Pt4Sn3Si3 (P-6m2)

The starting structure is that of Pt2Sn3 (P6_3/mmc), with half of the Sn replaced by Si in one ordered arrangement.

Structure relaxed by PBE in the program VASP. Relaxed separately: the machine-learned potential PET-MAD-S 1.6.

Computing times, on virtual CPUs of a shared server
Method | k-points | One run
PBE (VASP) | 9×9×3 | 3.1 min on 1 CPU
r2SCAN+rVV10 (VASP) | 9×9×3 | 4.6 min on 2 CPUs
PET-MAD-S 1.6 | n/a | under 1 s on 1 CPU
One run is the wall time to compute the 10-atom cell from scratch, at fixed geometry with those k-points, plus any analysis of its bands, orbitals and charges, which differs between methods.

A machine-learned potential finds that this structure, once disturbed, distorts and gains at least 27 meV per atom. The density of states is a broadened average over interpolated bands, and can be 20% or more from the value at the Fermi level itself.

The crystal is hexagonal (P-6m2). Its primitive cell in fractional coordinates:
a, b, c = 4.167, 4.167, 12.936 Å; α, β, γ = 90°, 90°, 120°
Si 0.6667 0.3333 0.8232
Si 0.6667 0.3333 0.1768
Si 0 0 0.5
Sn 0.3333 0.6667 0.6818
Sn 0.3333 0.6667 0.3182
Sn 0 0 0
Pt 0.3333 0.6667 0.8871
Pt 0.6667 0.3333 0.397
Pt 0.3333 0.6667 0.1129
Pt 0.6667 0.3333 0.603

Property | Method and value
Formation energy (eV/atom) | PBE gives −0.383, PET-MAD-S 1.6 gives −0.414
Volume per atom (Å³) | PBE gives 19.45, PET-MAD-S 1.6 gives 18.90
Density of states at E_F (states/eV per atom) | PBE gives 0.33

It has no band gap in PBE.

At 0 K, PET-MAD-S 1.6 finds a vibration that is very soft or unstable.